Ag2CrO3 (Pnna)

The starting structure is that of Ag2BiO3 (Pnna), with Bi replaced by Cr.

Method
VASP relaxed the atoms and the lattice in PBE+U, with PBE PAW potentials (O, Cr_pv, Ag), a 520 eV cutoff, Gaussian smearing of 0.05 eV, U = 3.7 eV on Cr d and 4×4×3 k-points along the computed cell's own vectors. r2SCAN was run once at that geometry, with no U, from the same starting spins. Its potential for Cr has the 3p shell in the core. The spins are collinear and spin–orbit coupling is left out, so no moment has an orbital part. An atom's moment is the part within a sphere round it, so the atoms' moments needn't add up to the cell's. In a test, such moments on V to Ni lay typically 0.2 to 0.4 μB from measured ordered moments. In a test, a search of spin orders like the one below ended with antiparallel spins for three in four known antiferromagnets, and with parallel ones for seven in eight ferromagnets.

Computing times, on virtual CPUs of a shared Intel Xeon server
Method | k-points | Work | Runs | Total CPU time
PBE+U (VASP) | 4×4×3 | 1 cell of 24 atoms, relaxed | 5 | 3.4 h
r2SCAN (VASP) | 4×4×3 | 1 cell of 24 atoms, fixed geometry | 1 | 80 min
A total includes any relaxation, mostly from another method's geometry, and further runs for band edges, spin states, other properties or references, whose cells and meshes can differ.

A machine-learned potential finds that the relaxed structure, once disturbed, distorts and gains about 10 meV per atom or more. In a metal, r2SCAN tends to overstate moments. The PBE+U formation energy is against the pure elements, each relaxed by the same method but with no U on Cr. It includes the fitted corrections of Wang et al. (2021) that the Materials Project uses: −0.687 eV for each O and −1.999 eV for each Cr. In a test on known compounds, such values lay typically 0.05 eV per atom from measured enthalpies, and over 0.18 in one case of ten. It doesn't show whether the crystal is stable against other compounds.

Structure
The crystal is orthorhombic, Pnna (No. 52), with a = 5.758 Å, b = 5.933 Å, c = 8.876 Å. These and the sites are of the conventional cell, and the computed one has 24 atoms.

Element | Site | Position | Spin moment in PBE+U (μB) | Spin moment in r2SCAN (μB)
O | 8e | 0.5585, 0.1666, 0.0652 | −0.18 | −0.17
O | 4d | 0.1644, 1/4, 1/4 | −0.24 | −0.20
Cr | 4c | 1/4, 0, 0.0973 | 2.91 | 2.72
Ag | 4d | 0.2944, 1/4, 3/4 | −0.14 | −0.12
Ag | 4b | 0, 0, 1/2 | −0.10 | −0.09

Results
Net spin moment of the 24-atom cell: PBE+U gives 8.37 μB, r2SCAN gives 8.00 μB
Formation energy: PBE+U gives −1.053 eV/atom
Volume: PBE+U gives 12.63 Å³ per atom

In PBE+U the state given has parallel spins, and no gap or one of under 0.1 eV. Its spins started with sizes of 4 μB on Cr. The crystal was first relaxed from a start with parallel spins, and two other patterns of signs were then tried at that geometry. The first state is the one given. The nearest other had antiparallel spins that cancel, and lay 46 meV per atom of Cr above it. An order that wasn't tried may lie lower. The relaxation kept the symmetry of the atoms and their starting spins. Any distortions of under 0.02 Å were then averaged out.